Relaxed structures: In2W3O12

Films of In2W3O12 were cut with (001) or (100) faces. Each has the bulk's composition, and bare surfaces. The in-plane lattice was held at the bulk's, and all atoms relaxed.

In2W3O12 (Pbcn), relaxed in r2SCAN+D3(BJ) (our DFT code):
{"group": "Pbcn", "cell": {"a": 13.234, "b": 9.674, "c": 9.728}, "sites": [["In", "8d", 0.1203, 0.2512, 0.962], ["O", "8d", 0.0259, 0.1684, 0.5877], ["O", "8d", 0.0533, 0.3732, 0.1188], ["O", "8d", 0.0959, 0.4162, 0.8195], ["O", "8d", 0.1418, 0.0856, 0.1014], ["O", "8d", 0.1792, 0.1308, 0.7968], ["O", "8d", 0.2356, 0.17, 0.5105], ["W", "4c", 0, 0.4767, 0.25], ["W", "8d", 0.1458, 0.0963, 0.6236]]}

In2W3O12 (Pbcn), relaxed in AM05 (SIESTA):
{"group": "Pbcn", "cell": {"a": 13.506, "b": 9.756, "c": 9.849}, "sites": [["In", "8d", 0.1198, 0.2509, 0.9629], ["O", "8d", 0.028, 0.1746, 0.5822], ["O", "8d", 0.0572, 0.3713, 0.1241], ["O", "8d", 0.093, 0.4191, 0.825], ["O", "8d", 0.1404, 0.0802, 0.0971], ["O", "8d", 0.1748, 0.1329, 0.7942], ["O", "8d", 0.2358, 0.175, 0.5112], ["W", "4c", 0, 0.4752, 0.25], ["W", "8d", 0.145, 0.1011, 0.6203]]}

The (100) surface of In2W3O12 (Pbcn), 13.5 Å film, relaxed in HSE06 (our DFT code):
68
Lattice="9.7181 0 0 0 9.8179 0 0 0 26.1871" pbc="T T F"
O 3.182 4.57 6.437
O 6.536 9.479 6.437
O 3.548 1.934 7.484
O 6.17 6.843 7.484
W 3.916 3.684 7.688
O 5.698 3.947 7.682
W 5.802 8.593 7.688
O 4.02 8.856 7.682
In 2.537 0.327 8.283
In 7.181 5.236 8.283
O 0.816 1.572 8.426
O 8.902 6.481 8.426
O 8.524 3.643 8.491
O 1.194 8.552 8.491
O 3.245 4.233 9.247
O 6.473 9.142 9.247
W 9.464 2.509 9.476
W 0.254 7.418 9.476
O 3.016 0.54 10.323
O 8.383 1.427 10.347
O 6.702 5.449 10.323
O 1.335 6.336 10.347
O 0.728 3.397 10.643
O 8.99 8.306 10.643
In 2.433 4.657 11.131
In 7.285 9.565 11.131
O 5.558 0.956 11.605
O 4.16 5.865 11.605
W 3.815 1.172 11.771
W 5.903 6.081 11.771
O 3.431 2.891 11.918
O 6.287 7.8 11.918
O 8.088 0.268 13.019
O 1.63 5.177 13.019
O 3.229 0.268 13.168
O 6.489 5.177 13.168
O 8.29 2.891 14.269
O 1.428 7.8 14.269
W 8.674 1.172 14.416
W 1.044 6.081 14.416
O 0.699 0.956 14.582
O 9.019 5.865 14.582
In 7.292 4.657 15.056
In 2.426 9.565 15.056
O 5.587 3.397 15.544
O 4.131 8.306 15.544
O 3.524 1.427 15.84
O 6.195 6.336 15.84
O 7.875 0.54 15.864
O 1.843 5.449 15.864
W 4.605 2.509 16.711
W 5.113 7.418 16.711
O 8.104 4.233 16.94
O 1.614 9.142 16.94
O 3.665 3.643 17.697
O 6.053 8.552 17.697
O 5.675 1.572 17.762
O 4.043 6.481 17.762
In 7.396 0.327 17.904
In 2.322 5.236 17.904
W 8.775 3.684 18.499
O 0.839 3.947 18.505
W 0.943 8.593 18.499
O 8.879 8.856 18.505
O 8.407 1.934 18.703
O 1.311 6.843 18.703
O 8.041 4.57 19.75
O 1.677 9.479 19.75

The (100) surface of In2W3O12 (Pbcn), 13.5 Å film, relaxed in PBEsol (our DFT code):
68
Lattice="9.7047 0 0 0 9.8183 0 0 0 26.1871" pbc="T T F"
O 3.193 4.592 6.475
O 6.512 9.501 6.475
O 3.565 1.907 7.429
O 6.14 6.816 7.429
W 3.932 3.657 7.706
O 5.725 3.909 7.694
W 5.773 8.566 7.706
O 3.98 8.818 7.694
In 2.538 0.339 8.283
In 7.167 5.249 8.283
O 0.832 1.598 8.39
O 8.872 6.508 8.39
O 8.527 3.671 8.513
O 1.178 8.58 8.513
O 3.263 4.165 9.287
O 6.441 9.074 9.287
W 9.464 2.507 9.48
W 0.24 7.416 9.48
O 3.014 0.591 10.319
O 8.377 1.394 10.327
O 6.691 5.5 10.319
O 1.328 6.303 10.327
O 0.741 3.367 10.684
O 8.964 8.277 10.684
In 2.428 4.649 11.146
In 7.277 9.558 11.146
O 5.585 0.993 11.598
O 4.12 5.903 11.598
W 3.83 1.201 11.778
W 5.875 6.11 11.778
O 3.449 2.925 11.974
O 6.256 7.834 11.974
O 8.104 0.263 13.02
O 1.601 5.172 13.02
O 3.251 0.263 13.167
O 6.453 5.172 13.167
O 8.301 2.925 14.213
O 1.403 7.834 14.213
W 8.682 1.201 14.41
W 1.023 6.11 14.41
O 0.732 0.993 14.589
O 8.973 5.903 14.589
In 7.28 4.649 15.041
In 2.424 9.558 15.041
O 5.593 3.367 15.504
O 4.111 8.277 15.504
O 7.866 0.591 15.868
O 3.525 1.394 15.861
O 1.838 5.5 15.868
O 6.18 6.303 15.861
W 4.612 2.507 16.707
W 5.093 7.416 16.707
O 8.116 4.165 16.9
O 1.589 9.074 16.9
O 3.674 3.671 17.674
O 6.03 8.58 17.674
O 5.685 1.598 17.797
O 4.02 6.508 17.797
In 7.39 0.339 17.904
In 2.315 5.249 17.904
W 8.784 3.657 18.481
O 0.872 3.909 18.493
W 0.92 8.566 18.481
O 8.832 8.818 18.493
O 8.417 1.907 18.759
O 1.287 6.816 18.759
O 8.045 4.592 19.712
O 1.659 9.501 19.712

The (100) surface of In2W3O12 (Pbcn), 13.5 Å film, relaxed in r2SCAN (our DFT code):
68
Lattice="9.7013 0 0 0 9.7948 0 0 0 26.1871" pbc="T T F"
O 3.188 4.615 6.533
O 6.513 9.512 6.533
O 3.564 1.907 7.412
O 6.137 6.804 7.412
W 3.934 3.647 7.726
O 5.725 3.897 7.712
W 5.767 8.545 7.726
O 3.976 8.794 7.712
In 2.538 0.348 8.29
In 7.164 5.245 8.29
O 0.839 1.615 8.397
O 8.862 6.513 8.397
O 8.526 3.678 8.574
O 1.175 8.575 8.574
O 3.282 4.105 9.329
O 6.419 9.002 9.329
W 9.465 2.491 9.506
W 0.236 7.388 9.506
O 3.051 0.639 10.312
O 8.384 1.354 10.32
O 6.651 5.537 10.312
O 1.318 6.251 10.32
O 0.747 3.319 10.726
O 8.954 8.216 10.726
In 2.425 4.619 11.173
In 7.277 9.517 11.173
O 5.611 1.014 11.616
O 4.09 5.911 11.616
W 3.857 1.213 11.789
W 5.844 6.11 11.789
O 3.47 2.926 12.032
O 6.231 7.824 12.032
O 8.129 0.241 13.037
O 1.573 5.139 13.037
O 3.278 0.241 13.15
O 6.423 5.139 13.15
O 8.321 2.926 14.155
O 1.381 7.824 14.155
W 8.708 1.213 14.398
W 0.993 6.11 14.398
O 0.761 1.014 14.571
O 8.941 5.911 14.571
In 7.275 4.619 15.014
In 2.426 9.517 15.014
O 5.598 3.319 15.461
O 4.104 8.216 15.461
O 7.901 0.639 15.875
O 3.533 1.354 15.867
O 1.8 5.537 15.875
O 6.168 6.251 15.867
W 4.614 2.491 16.681
W 5.087 7.388 16.681
O 8.133 4.105 16.858
O 1.568 9.002 16.858
O 3.676 3.678 17.613
O 6.026 8.575 17.613
O 5.69 1.615 17.791
O 4.012 6.513 17.791
In 7.388 0.348 17.897
In 2.313 5.245 17.897
W 8.785 3.647 18.461
O 0.874 3.897 18.475
W 0.916 8.545 18.461
O 8.827 8.794 18.475
O 8.415 1.907 18.775
O 1.287 6.804 18.775
O 8.039 4.615 19.654
O 1.663 9.512 19.654

The (100) surface of In2W3O12 (Pbcn), 13.5 Å film, relaxed in r2SCAN+D3(BJ) (our DFT code):
68
Lattice="9.6725 0 0 0 9.7326 0 0 0 26.1871" pbc="T T F"
O 3.131 4.679 6.661
O 6.542 9.545 6.661
O 3.525 1.921 7.373
O 6.148 6.787 7.373
O 5.707 3.882 7.704
O 3.966 8.749 7.704
W 3.917 3.64 7.767
W 5.756 8.506 7.767
In 2.536 0.363 8.297
In 7.137 5.23 8.297
O 0.828 1.614 8.398
O 8.845 6.48 8.398
O 8.484 3.664 8.649
O 1.189 8.531 8.649
O 3.33 4.006 9.417
O 6.342 8.872 9.417
W 9.432 2.455 9.539
W 0.241 7.321 9.539
O 3.102 0.692 10.297
O 8.363 1.291 10.329
O 6.571 5.559 10.297
O 1.309 6.157 10.329
O 0.753 3.244 10.774
O 8.919 8.111 10.774
In 2.415 4.558 11.222
In 7.258 9.424 11.222
O 5.645 1.043 11.653
O 4.028 5.91 11.653
W 3.887 1.215 11.803
W 5.786 6.082 11.803
O 3.481 2.911 12.123
O 6.192 7.778 12.123
O 3.305 0.185 13.116
O 8.141 0.185 13.071
O 1.531 5.051 13.071
O 6.367 5.051 13.116
O 8.317 2.911 14.065
O 1.356 7.778 14.065
W 8.723 1.215 14.384
W 0.95 6.082 14.384
O 0.809 1.043 14.534
O 8.864 5.91 14.534
In 7.251 4.558 14.965
In 2.422 9.424 14.965
O 5.59 3.244 15.414
O 4.083 8.111 15.414
O 7.938 0.692 15.891
O 3.527 1.291 15.858
O 1.734 5.559 15.891
O 6.146 6.157 15.858
W 4.595 2.455 16.649
W 5.077 7.321 16.649
O 8.167 4.006 16.77
O 1.506 8.872 16.77
O 3.648 3.664 17.539
O 6.025 8.531 17.539
O 5.664 1.614 17.789
O 4.008 6.48 17.789
In 7.372 0.363 17.89
In 2.301 5.23 17.89
W 8.753 3.64 18.42
W 0.919 8.506 18.42
O 0.871 3.882 18.484
O 8.802 8.749 18.484
O 8.361 1.921 18.814
O 1.312 6.787 18.814
O 7.967 4.679 19.526
O 1.706 9.545 19.526

The (100) surface of In2W3O12 (Pbcn), 13.5 Å film, relaxed in AM05 (SIESTA):
68
Lattice="9.7554 0 0 0 9.8498 0 0 0 26.1871" pbc="T T F"
O 3.229 4.662 6.533
O 6.526 9.587 6.533
O 3.59 1.909 7.327
O 6.165 6.833 7.327
W 3.971 3.647 7.709
O 5.775 3.878 7.694
W 5.784 8.572 7.709
O 3.981 8.803 7.694
In 2.564 0.359 8.266
O 0.846 1.645 8.347
In 7.191 5.284 8.266
O 8.91 6.57 8.347
O 8.592 3.713 8.515
O 1.163 8.638 8.515
O 3.324 4.066 9.332
O 6.431 8.991 9.332
W 9.516 2.515 9.468
W 0.24 7.44 9.468
O 3.05 0.649 10.319
O 8.416 1.372 10.271
O 6.706 5.574 10.319
O 1.34 6.297 10.271
O 0.734 3.337 10.715
O 9.022 8.262 10.715
In 2.435 4.648 11.158
In 7.32 9.573 11.158
O 5.649 1.046 11.594
O 4.107 5.971 11.594
W 3.884 1.229 11.789
W 5.872 6.153 11.789
O 3.493 2.949 12.054
O 6.263 7.874 12.054
O 8.202 0.238 13.029
O 1.554 5.163 13.029
O 3.324 0.238 13.159
O 6.431 5.163 13.159
O 8.37 2.949 14.133
O 1.385 7.874 14.133
W 8.761 1.229 14.398
W 0.994 6.153 14.398
O 0.771 1.046 14.593
O 8.985 5.971 14.593
In 7.313 4.648 15.029
In 2.442 9.573 15.029
O 5.611 3.337 15.472
O 4.144 8.262 15.472
O 7.928 0.649 15.868
O 3.538 1.372 15.916
O 1.828 5.574 15.868
O 6.217 6.297 15.916
W 4.638 2.515 16.719
W 5.118 7.44 16.719
O 8.202 4.066 16.855
O 1.554 8.991 16.855
O 3.714 3.713 17.672
O 6.041 8.638 17.672
O 5.723 1.645 17.84
O 4.032 6.57 17.84
In 7.442 0.359 17.921
In 2.313 5.284 17.921
W 8.849 3.647 18.478
O 0.897 3.878 18.493
W 0.907 8.572 18.478
O 8.859 8.803 18.493
O 8.468 1.909 18.86
O 1.287 6.833 18.86
O 8.107 4.662 19.654
O 1.649 9.587 19.654
